Relaxed structures: VB

One point defect at a time was put into VB: B vacancy; V vacancy; N interstitial. The perfect cell has 32 atoms. Its lattice was held, and the atoms relaxed.

A neutral B vacancy in VB (Pnma), 32-atom cell, relaxed in r2SCAN:
31
Lattice="-5.6485 0 -4.2954 5.6485 0 -4.2954 0 -5.9315 -4.2954" pbc="T T T"
B -2.621 -5.19 -9.063
B 2.989 -5.19 -9.053
V -0.976 -3.718 -9.129
B -3.008 -3.707 -8.138
B 2.642 -3.711 -8.121
V 0.976 -2.238 -8.077
V -4.674 -5.19 -8.028
V 0.988 -5.19 -8.022
V -1.85 -5.19 -6.967
V -1.849 -2.234 -6.965
V 3.8 -2.215 -6.965
V 3.833 -5.19 -6.942
B -0.194 -3.715 -6.9
B 5.448 -3.67 -6.935
B -0.201 -0.779 -6.935
B 0.177 -5.19 -5.956
B -5.459 -2.237 -5.98
B 0.19 -2.212 -5.98
V -3.801 -3.699 -5.934
V 1.84 -3.712 -5.922
V -3.809 -0.737 -5.922
V 1.848 -0.749 -5.934
V -0.979 -3.701 -4.81
B -2.63 -2.224 -4.768
B 3.019 -2.225 -4.768
V -0.976 -0.731 -4.833
V 4.669 -0.747 -4.81
V 0.976 -2.21 -3.782
B -3.008 -0.741 -3.842
B 2.642 -0.738 -3.825
B -0.194 -0.734 -2.605

A neutral B vacancy in VB (Pnma), 32-atom cell, relaxed in PBEsol:
31
Lattice="-5.6245 0 -4.2747 5.6245 0 -4.2747 0 -5.9089 -4.2747" pbc="T T T"
V -0.973 -3.703 -9.082
B -2.609 -5.17 -9.022
B 2.978 -5.17 -9.014
B -2.995 -3.693 -8.094
B 2.63 -3.697 -8.079
V -4.652 -5.17 -7.993
V 0.985 -5.17 -7.988
V 0.974 -2.228 -8.037
V -1.84 -5.17 -6.935
V 3.816 -5.17 -6.911
B -0.192 -3.699 -6.87
B 5.426 -3.662 -6.902
V -1.839 -2.224 -6.931
V 3.786 -2.208 -6.931
B -0.199 -0.77 -6.902
B 0.177 -5.17 -5.926
V -3.789 -3.688 -5.903
V 1.83 -3.697 -5.892
B -5.437 -2.23 -5.947
B 0.188 -2.202 -5.947
V -3.794 -0.735 -5.892
V 1.836 -0.744 -5.903
V -0.977 -3.689 -4.787
V -0.973 -0.729 -4.808
V 4.648 -0.743 -4.787
B -2.619 -2.215 -4.748
B 3.005 -2.216 -4.748
V 0.974 -2.203 -3.762
B -2.995 -0.739 -3.819
B 2.63 -0.735 -3.805
B -0.192 -0.732 -2.596

A neutral V vacancy in VB (Pnma), 32-atom cell, relaxed in r2SCAN:
31
Lattice="-5.6485 0 -4.2954 5.6485 0 -4.2954 0 -5.9315 -4.2954" pbc="T T T"
B 0.211 -5.19 -10.34
V -0.976 -3.724 -9.12
B -2.688 -5.19 -9.018
B 3.019 -5.19 -9.049
V 0.954 -5.19 -8.082
B -3.022 -3.709 -8.131
B 2.634 -3.708 -8.127
V 0.979 -2.228 -8.071
V -1.835 -5.19 -6.953
V 3.785 -5.19 -6.95
B -0.188 -3.709 -6.905
B 5.481 -3.712 -6.921
V -1.84 -2.226 -6.945
V 3.809 -2.223 -6.945
B -0.167 -0.737 -6.921
B 0.172 -5.19 -6.024
B -5.456 -2.222 -5.972
B 0.192 -2.226 -5.972
V -3.81 -3.715 -5.93
V 1.846 -3.722 -5.911
V -3.802 -0.727 -5.911
V 1.839 -0.734 -5.93
V -0.968 -3.726 -4.797
B -2.627 -2.23 -4.754
B 3.021 -2.219 -4.754
V -0.976 -0.725 -4.824
V 4.681 -0.723 -4.797
V 0.979 -2.221 -3.776
B -3.022 -0.74 -3.836
B 2.634 -0.741 -3.831
B -0.188 -0.74 -2.609

A neutral V vacancy in VB (Pnma), 32-atom cell, relaxed in PBEsol:
31
Lattice="-5.6245 0 -4.2747 5.6245 0 -4.2747 0 -5.9089 -4.2747" pbc="T T T"
B 0.207 -5.17 -10.283
V -0.976 -3.711 -9.077
B -2.675 -5.17 -8.978
B 3.006 -5.17 -9.009
B -3.014 -3.696 -8.086
B 2.625 -3.694 -8.084
V 0.955 -5.17 -8.042
V 0.976 -2.222 -8.032
V -1.823 -5.17 -6.92
V 3.769 -5.17 -6.914
B -0.185 -3.694 -6.873
B 5.461 -3.701 -6.894
V -1.829 -2.217 -6.913
V 3.795 -2.215 -6.913
B -0.164 -0.731 -6.894
B 0.173 -5.17 -5.993
V -3.794 -3.7 -5.9
V 1.837 -3.707 -5.882
B -5.434 -2.215 -5.941
B 0.19 -2.217 -5.941
V -3.788 -0.725 -5.882
V 1.83 -0.731 -5.9
V -0.964 -3.711 -4.776
V -0.976 -0.721 -4.802
V 4.661 -0.721 -4.776
B -2.618 -2.22 -4.734
B 3.006 -2.211 -4.734
V 0.976 -2.209 -3.758
B -3.014 -0.735 -3.811
B 2.625 -0.738 -3.809
B -0.185 -0.737 -2.599

A neutral N interstitial in VB (Pnma), 32-atom cell, relaxed in r2SCAN:
33
Lattice="-5.6485 0 -4.2954 5.6485 0 -4.2954 0 -5.9315 -4.2954" pbc="T T T"
B 0.232 -5.223 -10.3
N 0.503 -2.269 -9.392
B -2.587 -5.234 -9.072
B 3.061 -5.236 -9.072
V -0.911 -3.718 -9.138
V -4.615 -5.241 -8.087
V 1.034 -5.229 -8.087
B 2.705 -3.779 -8.141
B -2.967 -3.746 -8.136
V 1.204 -2.269 -7.819
B 5.447 -3.815 -7.051
V 3.838 -5.26 -6.973
V -1.81 -5.21 -6.973
V 3.793 -2.269 -7.006
B -0.145 -3.751 -6.901
V -1.826 -2.269 -6.948
B -0.145 -0.788 -6.901
B 0.232 -5.246 -6.005
V 1.908 -3.789 -5.922
V -3.816 -3.704 -5.912
B 0.211 -2.269 -5.936
V -3.816 -0.834 -5.912
V 1.908 -0.75 -5.922
V -0.946 -3.778 -4.85
B -2.531 -2.269 -4.757
B 3.076 -2.269 -4.775
V -0.946 -0.761 -4.85
V 4.738 -0.82 -4.843
V 1.043 -2.269 -3.88
B -2.943 -0.759 -3.846
B 2.682 -0.793 -3.841
B -0.202 -0.723 -2.755
B 0.085 -2.269 -2.106

A neutral N interstitial in VB (Pnma), 32-atom cell, relaxed in PBEsol:
33
Lattice="-5.6245 0 -4.2747 5.6245 0 -4.2747 0 -5.9089 -4.2747" pbc="T T T"
B 0.23 -5.203 -10.247
N 0.506 -2.261 -9.345
V -0.904 -3.7 -9.096
B -2.576 -5.213 -9.031
B 3.048 -5.217 -9.031
B 2.696 -3.766 -8.098
B -2.954 -3.731 -8.093
V -4.593 -5.222 -8.049
V 1.031 -5.208 -8.049
V 1.202 -2.261 -7.777
B 5.424 -3.802 -7.02
V 3.776 -2.261 -6.972
V -1.801 -5.188 -6.939
V 3.823 -5.243 -6.939
B -0.143 -3.737 -6.87
V -1.814 -2.261 -6.915
B -0.143 -0.784 -6.87
B 0.23 -5.227 -5.972
V 1.897 -3.775 -5.892
V -3.807 -3.687 -5.882
B 0.209 -2.261 -5.904
V -3.807 -0.835 -5.882
V 1.897 -0.746 -5.892
V -0.945 -3.764 -4.827
B 3.061 -2.261 -4.755
V -0.945 -0.757 -4.827
V 4.72 -0.822 -4.821
B -2.523 -2.261 -4.738
V 1.04 -2.261 -3.863
B -2.928 -0.755 -3.823
B 2.671 -0.79 -3.818
B -0.201 -0.72 -2.746
B 0.083 -2.261 -2.102
